Crystal record: Ti6Al2O (Fm-3m)

This crystal was modelled from Ti6Ga2O (Fm-3m) by replacing Ga by Al.

r2SCAN: meta-GGA DFT (VASP), gave the structure
PBEsol: plane-wave DFT (VASP), relaxed for itself
LDA: plane-wave DFT (GPAW), relaxed for itself

Computing times, on virtual CPUs of a shared Intel Xeon server
Method | k-points | One run
r2SCAN (VASP) | 5×5×5 | not given
PBEsol (VASP) | 5×5×5 | not given
LDA (GPAW) | 5×5×5 | 3.2 min on 2 CPUs
MS2 (VASP) | 5×5×5 | not given
MS1 (VASP) | 5×5×5 | not given
HSE06 (VASP) | 3×3×3 | not given
One run is the wall time to compute the 9-atom cell from scratch, at fixed geometry with those k-points, plus any analysis of its bands, orbitals and charges, which differs between methods. Semilocal runs correct the energies, forces and stresses of HSE06 (VASP) for a coarse k-mesh, and a single run's time leaves them out.

The thermal expansion is from quasi-harmonic theory to first order, for the perfect crystal. Against 74 measured crystals, r2SCAN's mean coefficient was typically 10% off, and one time in ten 30% or more. PBEsol's was no worse, at 9% and 21%. The phonons were computed in supercells, with k-meshes of their own. The heat capacity is that of harmonic phonons and any free electrons at the static lattice, with the work of expansion. Against 65 measured crystals, the heat capacity in r2SCAN or PBEsol was typically 1.5% off, and one time in ten 5% or more.

Cubic, Fm-3m (No. 225), with a = 8.151 Å
O 4a (0, 0, 0)
Ti 24e (0, 0, 0.260)
Al 8c (1/4, 1/4, 1/4)

At 0 K, r2SCAN finds no imaginary vibration at the zone centre.

Formation energy (eV/atom): r2SCAN gives −0.921, PBEsol gives −0.895, LDA gives −0.960
Volume per atom (Å³): r2SCAN gives 15.04, PBEsol gives 14.68, LDA gives 14.28
Mean linear thermal expansion coefficient at 300 K (10⁻⁶/K): r2SCAN gives 7.44, PBEsol gives 7.57
Heat capacity at constant pressure at 300 K (J/(K·mol of atoms)): r2SCAN gives 21.7, PBEsol gives 21.7

It has no band gap in r2SCAN.